Relaxed structures: NiIrSi2

Films of NiIrSi2 with (100) faces were cut to different thicknesses. Each has the bulk's composition, and bare surfaces. Indices refer to the conventional cell of the ordered crystal (Pmn21). The in-plane lattice was held at the bulk's, and all atoms relaxed.

The (100) surface of NiIrSi2 (Pmn21), 3.4 Å film, relaxed in r2SCAN (VASP):
8
Lattice="5.2301 0 0 0 5.8887 0 0 0 14.7243" pbc="T T F"
Si 0.97 2.627 6.478
Si 3.524 0.275 6.564
Ir 0.086 4.719 6.791
Ni 2.677 4.157 6.87
Ni 5.169 1.212 7.854
Ir 2.529 1.775 7.933
Si 4.321 3.22 8.16
Si 1.645 5.571 8.247

The (100) surface of NiIrSi2 (Pmn21), 3.4 Å film, relaxed in PBEsol (Quantum ESPRESSO):
8
Lattice="5.2134 0 0 0 5.8473 0 0 0 14.7243" pbc="T T F"
Si 3.515 0.292 6.55
Si 0.957 2.588 6.46
Ni 2.673 4.122 6.846
Ir 0.094 4.692 6.781
Ni 5.147 1.199 7.878
Ir 2.513 1.768 7.943
Si 4.305 3.216 8.174
Si 1.65 5.512 8.264

The (100) surface of NiIrSi2 (Pmn21), 5.2 Å film, relaxed in r2SCAN (VASP):
12
Lattice="5.2301 0 0 0 5.8887 0 0 0 16.4486" pbc="T T F"
Ir 0.082 4.726 6.529
Si 3.518 0.307 6.599
Si 0.943 2.562 6.63
Ni 2.66 4.129 6.754
Ni 5.201 1.207 8.224
Ir 2.617 1.78 8.224
Si 4.317 3.473 8.224
Si 1.552 5.426 8.224
Ni 2.66 4.129 9.695
Si 3.518 0.307 9.85
Si 0.943 2.562 9.819
Ir 0.082 4.726 9.919

The (100) surface of NiIrSi2 (Pmn21), 5.2 Å film, relaxed in PBEsol (Quantum ESPRESSO):
12
Lattice="5.2134 0 0 0 5.8473 0 0 0 16.4486" pbc="T T F"
Ir 0.09 4.697 6.525
Si 3.512 0.323 6.59
Si 0.929 2.522 6.614
Ni 2.656 4.095 6.725
Ni 5.175 1.188 8.224
Ir 2.604 1.778 8.224
Si 4.296 3.472 8.224
Si 1.555 5.371 8.224
Ni 2.656 4.095 9.723
Si 0.929 2.522 9.834
Si 3.512 0.323 9.859
Ir 0.09 4.697 9.924

The (100) surface of NiIrSi2 (Pmn21), 6.9 Å film, relaxed in r2SCAN (VASP):
16
Lattice="5.2301 0 0 0 5.8887 0 0 0 18.1729" pbc="T T F"
Si 3.529 0.282 6.57
Si 0.946 2.581 6.568
Ir 0.117 4.74 6.611
Ni 2.678 4.127 6.742
Ir 2.614 1.772 8.107
Ni 5.218 1.202 8.162
Si 4.301 3.441 8.23
Si 1.634 5.409 8.291
Si 3.544 0.497 9.942
Si 0.981 2.465 9.882
Ni 2.628 4.146 10.011
Ir 0.001 4.717 10.066
Ni 5.167 1.183 11.43
Ir 2.498 1.796 11.562
Si 4.316 3.227 11.603
Si 1.669 5.525 11.605

The (100) surface of NiIrSi2 (Pmn21), 6.9 Å film, relaxed in PBEsol (Quantum ESPRESSO):
16
Lattice="5.2134 0 0 0 5.8473 0 0 0 18.1729" pbc="T T F"
Si 0.921 2.536 6.549
Si 3.516 0.296 6.564
Ir 0.121 4.712 6.596
Ni 2.666 4.09 6.718
Ir 2.595 1.773 8.112
Ni 5.188 1.181 8.175
Si 4.278 3.443 8.233
Si 1.627 5.357 8.291
Si 3.542 0.52 9.94
Si 0.98 2.434 9.882
Ni 2.632 4.105 9.998
Ir 0.011 4.697 10.061
Ni 5.154 1.166 11.455
Ir 2.486 1.789 11.577
Si 4.304 3.219 11.609
Si 1.686 5.46 11.623
